Relaxed structures: NbTi2Si2C5

In NbTi2Si2C5, one Si atom in 8 (site 1 of 2) was replaced by Ga, Ge or Sb. All runs used one cell of 40 atoms, in which the atoms and the lattice relaxed.

Ga substituting for Si (site 1 of 2) in NbTi2Si2C5 (P3m1), 1 in 8, relaxed in r2SCAN:
{"group": "P3m1", "cell": {"a": 6.529, "c": 13.379}, "sites": [["C", "1a", 0, 0, 0.1568], ["C", "1a", 0, 0, 0.762], ["C", "1b", "1/3", "2/3", 0.3422], ["C", "1c", "2/3", "1/3", 0.5546], ["C", "1c", "2/3", "1/3", 0.9512], ["C", "3d", 0.0006, 0.5003, 0.1568], ["C", "3d", 0.0167, 0.5084, 0.7595], ["C", "3d", 0.166, 0.332, 0.5519], ["C", "3d", 0.166, 0.332, 0.9401], ["C", "3d", 0.3341, 0.167, 0.3425], ["Ga", "1c", "2/3", "1/3", 0.7879], ["Nb", "1a", 0, 0, 0.9985], ["Nb", "3d", 0.0009, 0.5004, 0.9985], ["Si", "1b", "1/3", "2/3", 0.2027], ["Si", "3d", 0.1689, 0.3378, 0.7947], ["Si", "3d", 0.3335, 0.1667, 0.2026], ["Ti", "1a", 0, 0, 0.6018], ["Ti", "1c", "2/3", "1/3", 0.4], ["Ti", "3d", 0.0018, 0.5009, 0.6023], ["Ti", "3d", 0.1667, 0.3335, 0.3985]]}

Ga substituting for Si (site 1 of 2) in NbTi2Si2C5 (P3m1), 1 in 8, relaxed in PBEsol:
{"group": "P3m1", "cell": {"a": 6.498, "c": 13.313}, "sites": [["C", "1a", 0, 0, 0.1567], ["C", "1a", 0, 0, 0.7622], ["C", "1b", "1/3", "2/3", 0.343], ["C", "1c", "2/3", "1/3", 0.555], ["C", "1c", "2/3", "1/3", 0.9502], ["C", "3d", 0.0005, 0.5003, 0.1566], ["C", "3d", 0.0164, 0.5082, 0.7592], ["C", "3d", 0.1659, 0.3318, 0.5525], ["C", "3d", 0.166, 0.3319, 0.9398], ["C", "3d", 0.3341, 0.167, 0.3432], ["Ga", "1c", "2/3", "1/3", 0.7863], ["Nb", "1a", 0, 0, 0.999], ["Nb", "3d", 0.001, 0.5005, 0.9986], ["Si", "1b", "1/3", "2/3", 0.2024], ["Si", "3d", 0.1686, 0.3371, 0.7936], ["Si", "3d", 0.3336, 0.1668, 0.2024], ["Ti", "1a", 0, 0, 0.6019], ["Ti", "1c", "2/3", "1/3", 0.4008], ["Ti", "3d", 0.0017, 0.5008, 0.6021], ["Ti", "3d", 0.1667, 0.3334, 0.3994]]}

Ga substituting for Si (site 1 of 2) in NbTi2Si2C5 (P3m1), 1 in 8, relaxed in r2SCAN+SOC:
{"group": "P3m1", "cell": {"a": 6.529, "c": 13.378}, "sites": [["C", "1a", 0, 0, 0.1567], ["C", "1a", 0, 0, 0.7621], ["C", "1b", "1/3", "2/3", 0.3423], ["C", "1c", "2/3", "1/3", 0.5546], ["C", "1c", "2/3", "1/3", 0.9512], ["C", "3d", 0.0007, 0.5003, 0.1568], ["C", "3d", 0.0167, 0.5084, 0.7595], ["C", "3d", 0.166, 0.332, 0.5519], ["C", "3d", 0.1661, 0.3321, 0.9401], ["C", "3d", 0.3341, 0.167, 0.3425], ["Ga", "1c", "2/3", "1/3", 0.788], ["Nb", "1a", 0, 0, 0.9984], ["Nb", "3d", 0.0009, 0.5004, 0.9985], ["Si", "1b", "1/3", "2/3", 0.2027], ["Si", "3d", 0.1689, 0.3379, 0.7947], ["Si", "3d", 0.3334, 0.1667, 0.2026], ["Ti", "1a", 0, 0, 0.6018], ["Ti", "1c", "2/3", "1/3", 0.3999], ["Ti", "3d", 0.0018, 0.5009, 0.6023], ["Ti", "3d", 0.1667, 0.3335, 0.3985]]}

Ga substituting for Si (site 1 of 2) in NbTi2Si2C5 (P3m1), 1 in 8, relaxed in HSE06:
{"group": "P3m1", "cell": {"a": 6.517, "c": 13.296}, "sites": [["C", "1a", 0, 0, 0.1565], ["C", "1a", 0, 0, 0.7628], ["C", "1b", "1/3", "2/3", 0.3426], ["C", "1c", "2/3", "1/3", 0.5555], ["C", "1c", "2/3", "1/3", 0.9519], ["C", "3d", 0.0005, 0.5003, 0.1563], ["C", "3d", 0.0171, 0.5086, 0.7592], ["C", "3d", 0.1655, 0.331, 0.5524], ["C", "3d", 0.1662, 0.3324, 0.9412], ["C", "3d", 0.3342, 0.1671, 0.3434], ["Ga", "1c", "2/3", "1/3", 0.7863], ["Nb", "1a", 0, 0, 0.9979], ["Nb", "3d", 0.5001, 0.0002, 0.9978], ["Si", "1b", "1/3", "2/3", 0.2024], ["Si", "3d", 0.169, 0.3381, 0.7947], ["Si", "3d", 0.333, 0.1665, 0.2022], ["Ti", "1a", 0, 0, 0.6024], ["Ti", "1c", "2/3", "1/3", 0.3998], ["Ti", "3d", 0.0016, 0.5008, 0.6018], ["Ti", "3d", 0.1669, 0.3337, 0.3984]]}

Ge substituting for Si (site 1 of 2) in NbTi2Si2C5 (P3m1), 1 in 8, relaxed in r2SCAN:
{"group": "P3m1", "cell": {"a": 6.495, "c": 13.498}, "sites": [["C", "1a", 0, 0, 0.1571], ["C", "1a", 0, 0, 0.7614], ["C", "1b", "1/3", "2/3", 0.342], ["C", "1c", "2/3", "1/3", 0.5524], ["C", "1c", "2/3", "1/3", 0.9461], ["C", "3d", 0.0005, 0.5002, 0.1579], ["C", "3d", 0.0108, 0.5054, 0.7593], ["C", "3d", 0.1663, 0.3326, 0.5508], ["C", "3d", 0.1665, 0.3331, 0.9395], ["C", "3d", 0.3337, 0.1669, 0.3418], ["Ge", "1c", "2/3", "1/3", 0.7942], ["Nb", "1a", 0, 0, 0.9998], ["Nb", "3d", 0.0023, 0.5012, 0.0014], ["Si", "1b", "1/3", "2/3", 0.2035], ["Si", "3d", 0.167, 0.3341, 0.7964], ["Si", "3d", 0.3332, 0.1666, 0.2032], ["Ti", "1a", 0, 0, 0.6003], ["Ti", "1c", "2/3", "1/3", 0.3988], ["Ti", "3d", 0.0015, 0.5008, 0.5997], ["Ti", "3d", 0.1666, 0.3332, 0.3981]]}

Ge substituting for Si (site 1 of 2) in NbTi2Si2C5 (P3m1), 1 in 8, relaxed in PBEsol:
{"group": "P3m1", "cell": {"a": 6.462, "c": 13.442}, "sites": [["C", "1a", 0, 0, 0.157], ["C", "1a", 0, 0, 0.761], ["C", "1b", "1/3", "2/3", 0.3427], ["C", "1c", "2/3", "1/3", 0.5527], ["C", "1c", "2/3", "1/3", 0.9458], ["C", "3d", 0.0004, 0.5002, 0.1578], ["C", "3d", 0.0106, 0.5053, 0.7588], ["C", "3d", 0.1662, 0.3324, 0.5512], ["C", "3d", 0.1665, 0.3331, 0.9392], ["C", "3d", 0.3338, 0.1669, 0.3424], ["Ge", "1c", "2/3", "1/3", 0.7928], ["Nb", "1a", 0, 0, 0.0004], ["Nb", "3d", 0.0023, 0.5011, 0.0018], ["Si", "1b", "1/3", "2/3", 0.2034], ["Si", "3d", 0.1669, 0.3339, 0.7952], ["Si", "3d", 0.3331, 0.1666, 0.2031], ["Ti", "1a", 0, 0, 0.6003], ["Ti", "1c", "2/3", "1/3", 0.3998], ["Ti", "3d", 0.0016, 0.5008, 0.5995], ["Ti", "3d", 0.1666, 0.3332, 0.399]]}

Ge substituting for Si (site 1 of 2) in NbTi2Si2C5 (P3m1), 1 in 8, relaxed in r2SCAN+SOC:
{"group": "P3m1", "cell": {"a": 6.495, "c": 13.498}, "sites": [["C", "1a", 0, 0, 0.1571], ["C", "1a", 0, 0, 0.7614], ["C", "1b", "1/3", "2/3", 0.342], ["C", "1c", "2/3", "1/3", 0.5524], ["C", "1c", "2/3", "1/3", 0.9461], ["C", "3d", 0.0005, 0.5002, 0.1579], ["C", "3d", 0.0108, 0.5054, 0.7593], ["C", "3d", 0.1663, 0.3326, 0.5508], ["C", "3d", 0.1665, 0.3331, 0.9395], ["C", "3d", 0.3337, 0.1669, 0.3418], ["Ge", "1c", "2/3", "1/3", 0.7942], ["Nb", "1a", 0, 0, 0.9998], ["Nb", "3d", 0.0023, 0.5012, 0.0014], ["Si", "1b", "1/3", "2/3", 0.2035], ["Si", "3d", 0.167, 0.3341, 0.7964], ["Si", "3d", 0.3332, 0.1666, 0.2032], ["Ti", "1a", 0, 0, 0.6003], ["Ti", "1c", "2/3", "1/3", 0.3988], ["Ti", "3d", 0.0015, 0.5008, 0.5997], ["Ti", "3d", 0.1666, 0.3332, 0.3981]]}

Ge substituting for Si (site 1 of 2) in NbTi2Si2C5 (P3m1), 1 in 8, relaxed in HSE06:
{"group": "P3m1", "cell": {"a": 6.481, "c": 13.422}, "sites": [["C", "1a", 0, 0, 0.1566], ["C", "1a", 0, 0, 0.7613], ["C", "1b", "1/3", "2/3", 0.3427], ["C", "1c", "2/3", "1/3", 0.553], ["C", "1c", "2/3", "1/3", 0.9466], ["C", "3d", 0.0005, 0.5002, 0.1576], ["C", "3d", 0.0106, 0.5053, 0.7592], ["C", "3d", 0.1662, 0.3325, 0.5515], ["C", "3d", 0.1667, 0.3333, 0.9404], ["C", "3d", 0.3337, 0.1669, 0.3425], ["Ge", "1c", "2/3", "1/3", 0.7938], ["Nb", "1a", 0, 0, 0.9992], ["Nb", "3d", 0.0019, 0.501, 0.001], ["Si", "1b", "1/3", "2/3", 0.2032], ["Si", "3d", 0.1671, 0.3341, 0.7962], ["Si", "3d", 0.3331, 0.1666, 0.2028], ["Ti", "1a", 0, 0, 0.6001], ["Ti", "1c", "2/3", "1/3", 0.3986], ["Ti", "3d", 0.0015, 0.5008, 0.5993], ["Ti", "3d", 0.1666, 0.3332, 0.3979]]}

Sb substituting for Si (site 1 of 2) in NbTi2Si2C5 (P3m1), 1 in 8, relaxed in r2SCAN:
{"group": "P3m1", "cell": {"a": 6.511, "c": 13.623}, "sites": [["C", "1a", 0, 0, 0.1578], ["C", "1a", 0, 0, 0.7596], ["C", "1b", "1/3", "2/3", 0.3422], ["C", "1c", "2/3", "1/3", 0.5527], ["C", "1c", "2/3", "1/3", 0.9545], ["C", "3d", 0.0008, 0.5004, 0.1603], ["C", "3d", 0.0252, 0.5126, 0.7554], ["C", "3d", 0.1658, 0.3316, 0.5483], ["C", "3d", 0.166, 0.3321, 0.9386], ["C", "3d", 0.3345, 0.1672, 0.3418], ["Nb", "1a", 0, 0, 0.0003], ["Nb", "3d", 0.0097, 0.5048, 0.0059], ["Sb", "1c", "2/3", "1/3", 0.796], ["Si", "1b", "1/3", "2/3", 0.2048], ["Si", "3d", 0.1663, 0.3327, 0.7977], ["Si", "3d", 0.3325, 0.1662, 0.2045], ["Ti", "1a", 0, 0, 0.5978], ["Ti", "1c", "2/3", "1/3", 0.399], ["Ti", "3d", 0.0039, 0.502, 0.5955], ["Ti", "3d", 0.1667, 0.3335, 0.3971]]}

Sb substituting for Si (site 1 of 2) in NbTi2Si2C5 (P3m1), 1 in 8, relaxed in PBEsol:
{"group": "P3m1", "cell": {"a": 6.477, "c": 13.57}, "sites": [["C", "1a", 0, 0, 0.1578], ["C", "1a", 0, 0, 0.7594], ["C", "1b", "1/3", "2/3", 0.3431], ["C", "1c", "2/3", "1/3", 0.5529], ["C", "1c", "2/3", "1/3", 0.9541], ["C", "3d", 0.0009, 0.5004, 0.1602], ["C", "3d", 0.0257, 0.5128, 0.7543], ["C", "3d", 0.1656, 0.3311, 0.5485], ["C", "3d", 0.1663, 0.3327, 0.9385], ["C", "3d", 0.3346, 0.1673, 0.3424], ["Nb", "1a", 0, 0, 0.0011], ["Nb", "3d", 0.0086, 0.5043, 0.0062], ["Sb", "1c", "2/3", "1/3", 0.7946], ["Si", "1b", "1/3", "2/3", 0.2051], ["Si", "3d", 0.1662, 0.3324, 0.7967], ["Si", "3d", 0.3324, 0.1662, 0.2044], ["Ti", "1a", 0, 0, 0.5981], ["Ti", "1c", "2/3", "1/3", 0.4001], ["Ti", "3d", 0.004, 0.502, 0.5953], ["Ti", "3d", 0.1666, 0.3331, 0.3981]]}

Sb substituting for Si (site 1 of 2) in NbTi2Si2C5 (P3m1), 1 in 8, relaxed in r2SCAN+SOC:
{"group": "P3m1", "cell": {"a": 6.511, "c": 13.624}, "sites": [["C", "1a", 0, 0, 0.1579], ["C", "1a", 0, 0, 0.7595], ["C", "1b", "1/3", "2/3", 0.3422], ["C", "1c", "2/3", "1/3", 0.5527], ["C", "1c", "2/3", "1/3", 0.9545], ["C", "3d", 0.0008, 0.5004, 0.1603], ["C", "3d", 0.0252, 0.5126, 0.7554], ["C", "3d", 0.1658, 0.3316, 0.5483], ["C", "3d", 0.166, 0.3319, 0.9386], ["C", "3d", 0.3345, 0.1672, 0.3418], ["Nb", "1a", 0, 0, 0.0004], ["Nb", "3d", 0.0097, 0.5049, 0.0059], ["Sb", "1c", "2/3", "1/3", 0.796], ["Si", "1b", "1/3", "2/3", 0.2047], ["Si", "3d", 0.1663, 0.3326, 0.7977], ["Si", "3d", 0.3325, 0.1663, 0.2045], ["Ti", "1a", 0, 0, 0.5978], ["Ti", "1c", "2/3", "1/3", 0.399], ["Ti", "3d", 0.0039, 0.5019, 0.5955], ["Ti", "3d", 0.1668, 0.3335, 0.3971]]}

Sb substituting for Si (site 1 of 2) in NbTi2Si2C5 (P3m1), 1 in 8, relaxed in HSE06:
{"group": "P3m1", "cell": {"a": 6.496, "c": 13.545}, "sites": [["C", "1a", 0, 0, 0.1574], ["C", "1a", 0, 0, 0.7598], ["C", "1b", "1/3", "2/3", 0.3426], ["C", "1c", "2/3", "1/3", 0.5535], ["C", "1c", "2/3", "1/3", 0.9541], ["C", "3d", 0.0009, 0.5004, 0.1597], ["C", "3d", 0.0244, 0.5122, 0.7555], ["C", "3d", 0.1657, 0.3314, 0.549], ["C", "3d", 0.1662, 0.3324, 0.9396], ["C", "3d", 0.3344, 0.1672, 0.3424], ["Nb", "1a", 0, 0, 0], ["Nb", "3d", 0.0089, 0.5045, 0.0054], ["Sb", "1c", "2/3", "1/3", 0.7956], ["Si", "1b", "1/3", "2/3", 0.2043], ["Si", "3d", 0.1663, 0.3326, 0.7976], ["Si", "3d", 0.3324, 0.1662, 0.2042], ["Ti", "1a", 0, 0, 0.5979], ["Ti", "1c", "2/3", "1/3", 0.3988], ["Ti", "3d", 0.0037, 0.5018, 0.595], ["Ti", "3d", 0.1669, 0.3338, 0.3968]]}
